Relaxed structures: SrCrO2

Biaxial strain was applied to SrCrO2 in the (100) plane. Positive strain is tensile. The atoms and the rest of the lattice relaxed, so that the only stress is the imposed one.

SrCrO2 (P4/mmm), spin-polarized, relaxed in HSE06 (VASP):
{"group": "P4/mmm", "cell": {"a": 3.993, "c": 3.432}, "sites": [["Cr", "1d", 0.5, 0.5, 0.5], ["O", "2e", 0, 0.5, 0.5], ["Sr", "1a", 0, 0, 0]]}

SrCrO2 (P4/mmm), spin-polarized, relaxed in PBEsol (VASP):
{"group": "P4/mmm", "cell": {"a": 3.894, "c": 3.436}, "sites": [["Cr", "1d", 0.5, 0.5, 0.5], ["O", "2e", 0, 0.5, 0.5], ["Sr", "1a", 0, 0, 0]]}

SrCrO2 (P4/mmm), spin-polarized, relaxed in r2SCAN (VASP):
{"group": "P4/mmm", "cell": {"a": 3.987, "c": 3.426}, "sites": [["Cr", "1d", 0.5, 0.5, 0.5], ["O", "2e", 0, 0.5, 0.5], ["Sr", "1a", 0, 0, 0]]}

SrCrO2 (P4/mmm), spin-polarized, relaxed in optPBE-vdW (VASP):
{"group": "P4/mmm", "cell": {"a": 3.991, "c": 3.457}, "sites": [["Cr", "1d", 0.5, 0.5, 0.5], ["O", "2e", 0, 0.5, 0.5], ["Sr", "1a", 0, 0, 0]]}

SrCrO2 (P4/mmm), -1% biaxial strain in the (100) plane, spin-polarized, relaxed in HSE06 (VASP):
{"group": "Pmmm", "cell": {"a": 3.398, "b": 3.953, "c": 4.011}, "sites": [["Cr", "1h", 0.5, 0.5, 0.5], ["O", "1d", 0.5, 0, 0.5], ["O", "1f", 0.5, 0.5, 0], ["Sr", "1a", 0, 0, 0]]}

SrCrO2 (P4/mmm), -1% biaxial strain in the (100) plane, spin-polarized, relaxed in PBEsol (VASP):
{"group": "Pmmm", "cell": {"a": 3.401, "b": 3.855, "c": 3.91}, "sites": [["Cr", "1h", 0.5, 0.5, 0.5], ["O", "1d", 0.5, 0, 0.5], ["O", "1f", 0.5, 0.5, 0], ["Sr", "1a", 0, 0, 0]]}

SrCrO2 (P4/mmm), -1% biaxial strain in the (100) plane, spin-polarized, relaxed in r2SCAN (VASP):
{"group": "Pmmm", "cell": {"a": 3.392, "b": 3.947, "c": 4.005}, "sites": [["Cr", "1h", 0.5, 0.5, 0.5], ["O", "1d", 0.5, 0, 0.5], ["O", "1f", 0.5, 0.5, 0], ["Sr", "1a", 0, 0, 0]]}

SrCrO2 (P4/mmm), -1% biaxial strain in the (100) plane, spin-polarized, relaxed in optPBE-vdW (VASP):
{"group": "Pmmm", "cell": {"a": 3.422, "b": 3.951, "c": 4.009}, "sites": [["Cr", "1h", 0.5, 0.5, 0.5], ["O", "1d", 0.5, 0, 0.5], ["O", "1f", 0.5, 0.5, 0], ["Sr", "1a", 0, 0, 0]]}

SrCrO2 (P4/mmm), +1% biaxial strain in the (100) plane, spin-polarized, relaxed in HSE06 (VASP):
{"group": "Pmmm", "cell": {"a": 3.467, "b": 3.977, "c": 4.033}, "sites": [["Cr", "1h", 0.5, 0.5, 0.5], ["O", "1d", 0.5, 0, 0.5], ["O", "1f", 0.5, 0.5, 0], ["Sr", "1a", 0, 0, 0]]}

SrCrO2 (P4/mmm), +1% biaxial strain in the (100) plane, spin-polarized, relaxed in PBEsol (VASP):
{"group": "Pmmm", "cell": {"a": 3.47, "b": 3.88, "c": 3.933}, "sites": [["Cr", "1h", 0.5, 0.5, 0.5], ["O", "1d", 0.5, 0, 0.5], ["O", "1f", 0.5, 0.5, 0], ["Sr", "1a", 0, 0, 0]]}

SrCrO2 (P4/mmm), +1% biaxial strain in the (100) plane, spin-polarized, relaxed in r2SCAN (VASP):
{"group": "Pmmm", "cell": {"a": 3.46, "b": 3.971, "c": 4.027}, "sites": [["Cr", "1h", 0.5, 0.5, 0.5], ["O", "1d", 0.5, 0, 0.5], ["O", "1f", 0.5, 0.5, 0], ["Sr", "1a", 0, 0, 0]]}

SrCrO2 (P4/mmm), +1% biaxial strain in the (100) plane, spin-polarized, relaxed in optPBE-vdW (VASP):
{"group": "Pmmm", "cell": {"a": 3.491, "b": 3.975, "c": 4.031}, "sites": [["Cr", "1h", 0.5, 0.5, 0.5], ["O", "1d", 0.5, 0, 0.5], ["O", "1f", 0.5, 0.5, 0], ["Sr", "1a", 0, 0, 0]]}

SrCrO2 (P4/mmm), +2% biaxial strain in the (100) plane, spin-polarized, relaxed in HSE06 (VASP):
{"group": "Pmmm", "cell": {"a": 3.501, "b": 3.961, "c": 4.073}, "sites": [["Cr", "1h", 0.5, 0.5, 0.5], ["O", "1d", 0.5, 0, 0.5], ["O", "1f", 0.5, 0.5, 0], ["Sr", "1a", 0, 0, 0]]}

SrCrO2 (P4/mmm), +2% biaxial strain in the (100) plane, spin-polarized, relaxed in PBEsol (VASP):
{"group": "Pmmm", "cell": {"a": 3.504, "b": 3.866, "c": 3.972}, "sites": [["Cr", "1h", 0.5, 0.5, 0.5], ["O", "1d", 0.5, 0, 0.5], ["O", "1f", 0.5, 0.5, 0], ["Sr", "1a", 0, 0, 0]]}

SrCrO2 (P4/mmm), +2% biaxial strain in the (100) plane, spin-polarized, relaxed in r2SCAN (VASP):
{"group": "Pmmm", "cell": {"a": 3.495, "b": 3.955, "c": 4.067}, "sites": [["Cr", "1h", 0.5, 0.5, 0.5], ["O", "1d", 0.5, 0, 0.5], ["O", "1f", 0.5, 0.5, 0], ["Sr", "1a", 0, 0, 0]]}

SrCrO2 (P4/mmm), +2% biaxial strain in the (100) plane, spin-polarized, relaxed in optPBE-vdW (VASP):
{"group": "Pmmm", "cell": {"a": 3.526, "b": 3.959, "c": 4.071}, "sites": [["Cr", "1h", 0.5, 0.5, 0.5], ["O", "1d", 0.5, 0, 0.5], ["O", "1f", 0.5, 0.5, 0], ["Sr", "1a", 0, 0, 0]]}

SrCrO2 (P4/mmm), +2% biaxial strain in the (100) plane, other dimensions held, spin-polarized, relaxed in HSE06 (VASP):
{"group": "Pmmm", "cell": {"a": 3.501, "b": 3.993, "c": 4.073}, "sites": [["Cr", "1h", 0.5, 0.5, 0.5], ["O", "1d", 0.5, 0, 0.5], ["O", "1f", 0.5, 0.5, 0], ["Sr", "1a", 0, 0, 0]]}

SrCrO2 (P4/mmm), +2% biaxial strain in the (100) plane, other dimensions held, spin-polarized, relaxed in PBEsol (VASP):
{"group": "Pmmm", "cell": {"a": 3.504, "b": 3.894, "c": 3.972}, "sites": [["Cr", "1h", 0.5, 0.5, 0.5], ["O", "1d", 0.5, 0, 0.5], ["O", "1f", 0.5, 0.5, 0], ["Sr", "1a", 0, 0, 0]]}

SrCrO2 (P4/mmm), +2% biaxial strain in the (100) plane, other dimensions held, spin-polarized, relaxed in r2SCAN (VASP):
{"group": "Pmmm", "cell": {"a": 3.495, "b": 3.987, "c": 4.067}, "sites": [["Cr", "1h", 0.5, 0.5, 0.5], ["O", "1d", 0.5, 0, 0.5], ["O", "1f", 0.5, 0.5, 0], ["Sr", "1a", 0, 0, 0]]}

SrCrO2 (P4/mmm), +2% biaxial strain in the (100) plane, other dimensions held, spin-polarized, relaxed in optPBE-vdW (VASP):
{"group": "Pmmm", "cell": {"a": 3.526, "b": 3.991, "c": 4.071}, "sites": [["Cr", "1h", 0.5, 0.5, 0.5], ["O", "1d", 0.5, 0, 0.5], ["O", "1f", 0.5, 0.5, 0], ["Sr", "1a", 0, 0, 0]]}
